Relaxed structures: Zr4PdAg

One point defect at a time was put into Zr4PdAg: Zr vacancy (12-fold site); Pd vacancy; Pd-on-Ag antisite. The perfect cell has 24 atoms. Its lattice was held, and the atoms relaxed.

A neutral Zr vacancy (12-fold site) in Zr4PdAg (P4/mmm), 24-atom cell, relaxed in r2SCAN:
{"group": "I4mm", "cell": {"a": 6.606, "c": 22.742}, "sites": [["Ag", "8c", 0.2269, 0.2269, 0.7572], ["Pd", "2a", 0, 0, 0.0006], ["Pd", "2a", 0, 0, 0.5006], ["Pd", "4b", 0, 0.5, 0.4964], ["Zr", "2a", 0, 0, 0.1697], ["Zr", "2a", 0, 0, 0.3298], ["Zr", "2a", 0, 0, 0.6627], ["Zr", "4b", 0, 0.5, 0.1671], ["Zr", "4b", 0, 0.5, 0.3337], ["Zr", "8c", 0.2481, 0.2481, 0.0738], ["Zr", "8c", 0.2497, 0.2497, 0.4212]]}

A neutral Zr vacancy (12-fold site) in Zr4PdAg (P4/mmm), 24-atom cell, relaxed in PBEsol:
{"group": "I4mm", "cell": {"a": 6.548, "c": 22.409}, "sites": [["Ag", "8c", 0.2243, 0.2243, 0.7578], ["Pd", "2a", 0, 0, 0.5013], ["Pd", "2a", 0, 0, 0.9994], ["Pd", "4b", 0, 0.5, 0.4955], ["Zr", "2a", 0, 0, 0.1712], ["Zr", "2a", 0, 0, 0.3282], ["Zr", "2a", 0, 0, 0.6627], ["Zr", "4b", 0, 0.5, 0.168], ["Zr", "4b", 0, 0.5, 0.3333], ["Zr", "8c", 0.2474, 0.2474, 0.0739], ["Zr", "8c", 0.2489, 0.2489, 0.4208]]}

A neutral Pd vacancy in Zr4PdAg (P4/mmm), 24-atom cell, relaxed in r2SCAN:
{"group": "I4/mmm", "cell": {"a": 6.606, "c": 22.742}, "sites": [["Ag", "8f", 0.25, 0.25, 0.25], ["Pd", "2b", 0, 0, 0.5], ["Pd", "4c", 0, 0.5, 0], ["Zr", "4e", 0, 0, 0.1666], ["Zr", "4e", 0, 0, 0.3362], ["Zr", "8g", 0, 0.5, 0.1652], ["Zr", "16m", 0.2462, 0.2462, 0.0742]]}

A neutral Pd vacancy in Zr4PdAg (P4/mmm), 24-atom cell, relaxed in PBEsol:
{"group": "I4/mmm", "cell": {"a": 6.548, "c": 22.409}, "sites": [["Ag", "8f", 0.25, 0.25, 0.25], ["Pd", "2b", 0, 0, 0.5], ["Pd", "4c", 0, 0.5, 0], ["Zr", "4e", 0, 0, 0.1672], ["Zr", "4e", 0, 0, 0.3363], ["Zr", "8g", 0, 0.5, 0.1653], ["Zr", "16m", 0.2454, 0.2454, 0.0741]]}

A neutral Pd-on-Ag antisite in Zr4PdAg (P4/mmm), 24-atom cell, relaxed in r2SCAN (doubtful: the result may have an error that comes from the set-up or the analysis):
{"group": "I4/mmm", "cell": {"a": 6.606, "c": 22.742}, "sites": [["Ag", "2a", 0, 0, 0], ["Ag", "4c", 0, 0.5, 0], ["Pd", "2b", 0, 0, 0.5], ["Pd", "8f", 0.25, 0.25, 0.25], ["Zr", "4e", 0, 0, 0.1732], ["Zr", "4e", 0, 0, 0.3246], ["Zr", "8g", 0, 0.5, 0.174], ["Zr", "16m", 0.2472, 0.2472, 0.4172]]}

A neutral Pd-on-Ag antisite in Zr4PdAg (P4/mmm), 24-atom cell, relaxed in PBEsol (doubtful: the result may have an error that comes from the set-up or the analysis):
{"group": "I4/mmm", "cell": {"a": 6.548, "c": 22.409}, "sites": [["Ag", "2b", 0, 0, 0.5], ["Ag", "4c", 0, 0.5, 0], ["Pd", "2a", 0, 0, 0], ["Pd", "8f", 0.25, 0.25, 0.25], ["Zr", "4e", 0, 0, 0.1754], ["Zr", "4e", 0, 0, 0.3268], ["Zr", "8g", 0, 0.5, 0.174], ["Zr", "16m", 0.2473, 0.2473, 0.0825]]}
